Computed properties of Al2B4N5Sb (Cm)

Al2B4N5Sb was derived from Al2B4N5P (Cm; itself made from BN by substitution) by replacing P by Sb.

We optimised the atoms and lattice with plane-wave rVV10 in the DFT code, keeping the symmetry.

Computing times, on virtual CPUs of a shared Intel Xeon (Granite Rapids) server
Method | k-points | One run
rVV10 | 11×11×11 | 3 min on 6 CPUs
r2SCAN | 11×11×11 | 5.3 min on 2 CPUs
One run is the wall time to compute the 12-atom cell from scratch, at fixed geometry with those k-points, plus any analysis of its bands, orbitals and charges, which differs between methods.

A machine-learned potential finds that this structure, once disturbed, distorts and gains at least 98 meV per atom. The geometry comes from the rVV10 functional, which tends to make lattice constants too large, by up to about 3%.

The crystal is monoclinic (Cm). Its primitive cell in POSCAR format:
Al2B4N5Sb
1.0
0 -2.645 0
-7.2267 1.3225 -0.5855
-2.8489 1.3225 -9.3292
B N Al Sb
4 5 2 1
Direct
0.801 0.2798 0.3222
0.142 0.0753 0.2087
0.1968 0.6675 0.7261
0.548 0.3609 0.7352
0.2922 0.8676 0.7167
0.6903 0.1363 0.2444
0.647 0.5637 0.7303
0.9986 0.2634 0.7338
0.3506 0.3469 0.3543
0.873 0.0096 0.7365
0.4892 0.5801 0.3983
0.9711 0.8487 0.0936

Property | rVV10
Formation energy (eV/atom) | −0.701
Volume per atom (Å³) | 14.49

It has no band gap in rVV10.